Relaxed structures: MgZn2O3

The amount of Ni in MgZn2O3 was varied, by putting it in place of one Zn atom (site 1 of 2) in cells of 24 and 12 atoms. In each cell the atoms and the lattice relaxed.

Ni substituting for Zn (site 1 of 2) in MgZn2O3 (P3m1), 12.5% Ni, spin-polarized, relaxed in LDA (VASP):
{"group": "P3m1", "cell": {"a": 6.385, "c": 7.75}, "sites": [["Mg", "1b", "1/3", "2/3", 0.6624], ["Mg", "3d", 0.3326, 0.1663, 0.6648], ["Ni", "1a", 0, 0, 0.9974], ["O", "1a", 0, 0, 0.2456], ["O", "1b", "1/3", "2/3", 0.9148], ["O", "1c", "2/3", "1/3", 0.5872], ["O", "3d", 0.1663, 0.3327, 0.5846], ["O", "3d", 0.3313, 0.1657, 0.9181], ["O", "3d", 0.5001, 0.0002, 0.2513], ["Zn", "1c", "2/3", "1/3", 0.3356], ["Zn", "3d", 0.0005, 0.5002, 0.0004], ["Zn", "3d", 0.166, 0.3321, 0.333]]}

Ni substituting for Zn (site 1 of 2) in MgZn2O3 (P3m1), 25% Ni, spin-polarized, relaxed in LDA (VASP):
12
Lattice="3.1765 0 0 -1.5882 2.7509 0 0 0 15.4767" pbc="T T T"
O 0 0 1.905
Zn 0 1.834 2.545
O 0 1.834 4.498
Mg 1.588 0.917 5.114
O 1.588 0.917 7.072
Zn 0 0 7.738
O 0 0 9.689
Zn 0 1.834 10.349
O 0 1.834 12.3
Mg 1.588 0.917 12.919
O 1.588 0.917 14.892
Ni 0 0 15.445
